Relaxed structures: HfTi2Nb2N5

A uniaxial stress strained HfTi2Nb2N5 along [11-20]. Positive strain is tensile. Indices refer to the conventional cell of the ordered crystal (R-3m). The atoms and the rest of the lattice relaxed, so that the only stress is the imposed one.

HfTi2Nb2N5 (R-3m), -2.4% uniaxial strain along [11-20], relaxed in PBEsol (Quantum ESPRESSO):
{"group": "C2/m", "cell": {"a": 5.331, "b": 2.99, "c": 12.773, "beta": 97.49}, "sites": [["Hf", "2a", 0, 0, 0], ["N", "2d", 0, 0.5, 0.5], ["N", "4i", 0.0955, 0, 0.2934], ["N", "4i", 0.2021, 0.5, 0.1056], ["Nb", "4i", 0.2035, 0, 0.6045], ["Ti", "4i", 0.1007, 0.5, 0.7975]]}

HfTi2Nb2N5 (R-3m), -1.2% uniaxial strain along [11-20], relaxed in PBEsol (Quantum ESPRESSO):
{"group": "C2/m", "cell": {"a": 5.318, "b": 3.027, "c": 12.727, "beta": 97.76}, "sites": [["Hf", "2a", 0, 0, 0], ["N", "2d", 0, 0.5, 0.5], ["N", "4i", 0.0968, 0, 0.2937], ["N", "4i", 0.2019, 0.5, 0.1054], ["Nb", "4i", 0.2024, 0, 0.6045], ["Ti", "4i", 0.0998, 0.5, 0.7972]]}

HfTi2Nb2N5 (R-3m), +1.2% uniaxial strain along [11-20], relaxed in PBEsol (Quantum ESPRESSO):
{"group": "C2/m", "cell": {"a": 5.294, "b": 3.1, "c": 12.637, "beta": 98.25}, "sites": [["Hf", "2a", 0, 0, 0], ["N", "2d", 0, 0.5, 0.5], ["N", "4i", 0.0992, 0, 0.2942], ["N", "4i", 0.2015, 0.5, 0.105], ["Nb", "4i", 0.2007, 0, 0.6045], ["Ti", "4i", 0.0981, 0.5, 0.7968]]}

HfTi2Nb2N5 (R-3m), +2.4% uniaxial strain along [11-20], relaxed in PBEsol (Quantum ESPRESSO):
{"group": "C2/m", "cell": {"a": 5.284, "b": 3.137, "c": 12.582, "beta": 98.47}, "sites": [["Hf", "2a", 0, 0, 0], ["N", "2d", 0, 0.5, 0.5], ["N", "4i", 0.1003, 0, 0.2947], ["N", "4i", 0.2013, 0.5, 0.1048], ["Nb", "4i", 0.2, 0, 0.6042], ["Ti", "4i", 0.0973, 0.5, 0.7963]]}

HfTi2Nb2N5 (R-3m), +2.4% uniaxial strain along [11-20], other dimensions held, relaxed in PBEsol (Quantum ESPRESSO):
{"group": "C2/m", "cell": {"a": 5.306, "b": 3.137, "c": 12.683, "beta": 98.02}, "sites": [["Hf", "2a", 0, 0, 0], ["N", "2d", 0, 0.5, 0.5], ["N", "4i", 0.1001, 0, 0.2946], ["N", "4i", 0.201, 0.5, 0.1046], ["Nb", "4i", 0.2006, 0, 0.6045], ["Ti", "4i", 0.0972, 0.5, 0.7963]]}
